Computed properties of W3MoS4Te2Se2 (Pm)

This crystal was derived from W3MoS4Se4 (Pm; itself made from WS2 by substitution) by replacing 50% of the Se by Te in an ordered pattern.

Method
r2SCAN+D3(BJ): meta-GGA DFT (VASP), gave the structure
G0W0@PBE: many-body GW (VASP), at the r2SCAN+D3(BJ) geometry
rev-vdW-DF2: plane-wave DFT (VASP), relaxed for itself

Computing times, on virtual CPUs of a shared Intel Xeon server
Method | k-points | One run
r2SCAN+D3(BJ) (VASP) | 5×8×2 | not given
r2SCAN+D3(BJ) (GPAW) | 5×8×2 | 5.3 min on 8 CPUs
rev-vdW-DF2 (VASP) | 5×8×2 | not given
r2SCAN (GPAW) | 5×8×2 | 7.6 min on 8 CPUs
HSE06@PBE (GPAW) | 3×5×1 | 2.6 min on 2 CPUs
G0W0@PBE (VASP) | 2×4×1 | not given
One run is the wall time to compute the 12-atom cell from scratch, at fixed geometry with those k-points, plus any analysis of its bands, orbitals and charges, which differs between methods.

The G0W0@PBE k-mesh misses a band edge, which was reached by a step of 0.38 eV along the r2SCAN+D3(BJ) bands. Spin-orbit coupling is left out of the properties listed below, though the crystal holds Te and W. The formation energy's elemental references include the S8 molecule.

Structure
The crystal is monoclinic (Pm). Its primitive cell in fractional coordinates:
a, b, c = 5.678, 3.287, 13.151 Å; α, β, γ = 90°, 89.46°, 90°
S 0.6688 0 0.3719
S 0.8245 0.5 0.8691
S 0.8299 0.5 0.6358
S 0.1692 0.5 0.374
Te 0.6746 0 0.1125
Te 0.3325 0 0.608
Se 0.3267 0 0.8764
Se 0.174 0.5 0.1305
Mo 0.1531 0.5 0.7521
W 0.671 0 0.7523
W 0.8408 0.5 0.2588
W 0.3351 0 0.2586

Properties
Property | Method and value
Band gap (eV) | r2SCAN+D3(BJ) gives 0.80, G0W0@PBE gives 1.12, rev-vdW-DF2 gives 0.69
Formation energy (eV/atom) | r2SCAN+D3(BJ) gives −0.673, rev-vdW-DF2 gives −0.643
Volume per atom (Å³) | r2SCAN+D3(BJ) gives 20.46, rev-vdW-DF2 gives 20.48
Harmonic-mean electron mass (m_e) | r2SCAN+D3(BJ) gives 0.551

In r2SCAN+D3(BJ) the gap is indirect; the conduction edge is mainly Mo d and W d.

Stability
At 0 K, the machine-learned potential MACE-MPA-0+D3(BJ) finds no imaginary vibration in a supercell of 24 atoms.